Monoclinic Ga6P3Sb2As from first principles

Ga6P3Sb2As was modelled from Ga2PAs (Cm; itself made from GaAs by substitution) by replacing 66.7% of the As by Sb in an ordered pattern.

The geometry is from HSE06 (our DFT code, 420 eV cutoff) under symmetry constraints. Values from r2SCAN (our DFT code) follow a separate relaxation.

Computing times, on virtual CPUs of a shared AMD EPYC server
Method | k-points | One run
HSE06 (our DFT code) | 7×7×3 | 75 s on 8 CPUs
r2SCAN (our DFT code) | 7×7×3 | 2.8 min on 1 CPU
r2SCAN+rVV10 (our DFT code) | 7×7×3 | 82 s on 1 CPU
HSEsol (our DFT code) | 4×4×2 | 1.7 min on 2 CPUs
One run is the wall time to compute the 12-atom cell from scratch, at fixed geometry with those k-points, plus any analysis of its bands, orbitals and charges, which differs between methods. Semilocal runs correct the energies, forces and stresses of HSEsol (our DFT code) for a coarse k-mesh, and a single run's time leaves them out.

Spin-orbit coupling is left out of the properties listed below, though the crystal holds Sb. The formation energy's elemental references include orthorhombic P.

Property | Method and value
Band gap (eV) | HSE06 gives 1.00, r2SCAN gives 0.67
Formation energy (eV/atom) | HSE06 gives −0.364, r2SCAN gives −0.359
Volume per atom (Å³) | HSE06 gives 23.40, r2SCAN gives 23.27

In HSE06 the gap is direct. Local-orbital LDA in the program CP2K disagrees on the band gap, giving 0.29 eV. PBEsol in our DFT code disagrees on the band gap, giving 0.30 eV. MS-PBEl in the program VASP has no result, as its relaxation didn't settle in 14 steps.

At 0 K, PBEsol in our DFT code finds no imaginary vibration at the zone centre. Its HSE06 energy of mixing from Ga2PAs and Ga2PSb in the Cm structure is +3 meV/atom.

{"space_group": "Cm (No. 8)", "abc_angstrom": [15.05, 4.032, 9.618], "angles": [90, 105.85, 90], "sites": [["P", "2a", 0.685, 0, 0.9842], ["P", "2a", 0.3407, 0, 0.319], ["P", "2a", 0.7415, 0, 0.5997], ["Ga", "2a", 0.8816, 0, 0.7847], ["Ga", "2a", 0.2736, 0, 0.0631], ["Ga", "2a", 0.5578, 0, 0.0884], ["Ga", "2a", 0.9307, 0, 0.3776], ["Ga", "2a", 0.2298, 0, 0.4571], ["Ga", "2a", 0.6263, 0, 0.7273], ["As", "2a", 0.397, 0, 0.9346], ["Sb", "2a", 0.0692, 0, 0.2607], ["Sb", "2a", 0.0147, 0, 0.6558]]}